Relaxed structures: Ca2N2S

In Ca2N2S, a fraction x of the S atoms was replaced by Se. Every composition used one cell of 10 atoms with 2 of these sites, and the atoms and the lattice relaxed.

Ca2N2S (C2/c), relaxed in PBEsol+D3(BJ) (VASP):
{"group": "C2/c", "cell": {"a": 13.368, "b": 3.784, "c": 6.599, "beta": 105.1}, "sites": [["Ca", "8f", 0.1271, 0.272, 0.1495], ["N", "8f", 0.2237, 0.1515, 0.5407], ["S", "4e", 0, 0.2349, 0.75]]}

Ca2N2S (C2/c), relaxed in r2SCAN+SOC (our DFT code):
{"group": "C2/c", "cell": {"a": 13.715, "b": 3.922, "c": 6.733, "beta": 106.04}, "sites": [["Ca", "8f", 0.126, 0.2449, 0.1568], ["N", "8f", 0.2238, 0.1624, 0.5416], ["S", "4e", 0, 0.2574, 0.75]]}

Ca2N2S (C2/c), relaxed in HISS (our DFT code):
{"group": "C2/c", "cell": {"a": 13.562, "b": 4.166, "c": 6.7, "beta": 107.27}, "sites": [["Ca", "8f", 0.1257, 0.2072, 0.172], ["N", "8f", 0.2256, 0.1576, 0.5389], ["S", "4e", 0, 0.2871, 0.75]]}

Ca4N4SeS (C2), relaxed in PBEsol (our DFT code):
{"group": "C2", "cell": {"a": 13.651, "b": 3.912, "c": 6.76, "beta": 105.39}, "sites": [["Ca", "4c", 0.1268, 0.7533, 0.4096], ["Ca", "4c", 0.1309, 0.2592, 0.8971], ["N", "4c", 0.224, 0.8359, 0.7906], ["N", "4c", 0.2259, 0.1459, 0.291], ["S", "2b", 0, 0.2555, 0.5], ["Se", "2a", 0, 0.756, 0]]}

Ca4N4SeS (C2), relaxed in PBEsol+D3(BJ) (VASP):
{"group": "C2", "cell": {"a": 13.112, "b": 3.816, "c": 6.784, "beta": 103.37}, "sites": [["Ca", "4c", 0.1308, 0.7001, 0.8918], ["Ca", "4c", 0.1343, 0.3024, 0.3793], ["N", "4c", 0.2276, 0.1302, 0.7925], ["N", "4c", 0.2299, 0.863, 0.2879], ["S", "2a", 0, 0.2159, 0], ["Se", "2b", 0, 0.7927, 0.5]]}

Ca4N4SeS (C2), relaxed in r2SCAN+SOC (our DFT code):
{"group": "C2", "cell": {"a": 13.837, "b": 3.987, "c": 6.809, "beta": 106.03}, "sites": [["Ca", "4c", 0.1262, 0.7689, 0.4144], ["Ca", "4c", 0.1302, 0.2452, 0.9032], ["N", "4c", 0.2231, 0.8294, 0.7911], ["N", "4c", 0.226, 0.1511, 0.2906], ["S", "2b", 0, 0.2675, 0.5], ["Se", "2a", 0, 0.7433, 0]]}

Ca4N4SeS (C2), relaxed in HSE06 (our DFT code):
{"group": "C2", "cell": {"a": 13.717, "b": 4.24, "c": 6.78, "beta": 107.1}, "sites": [["Ca", "4c", 0.1258, 0.8057, 0.4265], ["Ca", "4c", 0.1293, 0.2045, 0.9185], ["N", "4c", 0.225, 0.8362, 0.7898], ["N", "4c", 0.2276, 0.1529, 0.2887], ["S", "2b", 0, 0.292, 0.5], ["Se", "2a", 0, 0.7095, 0]]}

Ca4N4SeS (C2), relaxed in HISS (our DFT code):
{"group": "C2", "cell": {"a": 13.653, "b": 4.253, "c": 6.757, "beta": 107.11}, "sites": [["Ca", "4c", 0.1263, 0.8036, 0.4278], ["Ca", "4c", 0.1296, 0.2053, 0.92], ["N", "4c", 0.2255, 0.8391, 0.7889], ["N", "4c", 0.2277, 0.1517, 0.2876], ["S", "2b", 0, 0.291, 0.5], ["Se", "2a", 0, 0.7096, 0]]}

Ca4N4SeS (C2), relaxed in LDA (CP2K):
{"group": "C2", "cell": {"a": 13.501, "b": 3.861, "c": 6.696, "beta": 105.12}, "sites": [["Ca", "4c", 0.1279, 0.7408, 0.4076], ["Ca", "4c", 0.1316, 0.2686, 0.8961], ["N", "4c", 0.2241, 0.8407, 0.7903], ["N", "4c", 0.225, 0.145, 0.2912], ["S", "2b", 0, 0.2464, 0.5], ["Se", "2a", 0, 0.7635, 0]]}

Ca2N2Se (C2/c), relaxed in PBEsol (our DFT code) (doubtful: two programs disagree under PBEsol):
{"group": "C2/c", "cell": {"a": 13.76, "b": 3.965, "c": 6.813, "beta": 104.97}, "sites": [["Ca", "8f", 0.1316, 0.2528, 0.154], ["N", "8f", 0.2257, 0.153, 0.54], ["Se", "4e", 0, 0.2494, 0.75]]}

Ca2N2Se (C2/c), relaxed in PBEsol+D3(BJ) (VASP):
{"group": "C2/c", "cell": {"a": 13.107, "b": 3.859, "c": 6.9, "beta": 102.89}, "sites": [["Ca", "8f", 0.1361, 0.3101, 0.1316], ["N", "8f", 0.2307, 0.1318, 0.5414], ["Se", "4e", 0, 0.2029, 0.75]]}

Ca2N2Se (C2/c), relaxed in HSE06 (our DFT code) (doubtful: it relaxed to a cell whose proportions differ from the given one's by over 8%):
{"group": "C2/c", "cell": {"a": 13.779, "b": 4.346, "c": 6.824, "beta": 106.86}, "sites": [["Ca", "8f", 0.1298, 0.1929, 0.175], ["N", "8f", 0.2273, 0.1568, 0.5386], ["Se", "4e", 0, 0.2955, 0.75]]}

Ca2N2Se (C2/c), relaxed in HISS (our DFT code) (doubtful: it relaxed to a cell whose proportions differ from the given one's by over 8%):
{"group": "C2/c", "cell": {"a": 13.726, "b": 4.35, "c": 6.801, "beta": 106.82}, "sites": [["Ca", "8f", 0.1303, 0.1952, 0.176], ["N", "8f", 0.2275, 0.1551, 0.5376], ["Se", "4e", 0, 0.2943, 0.75]]}
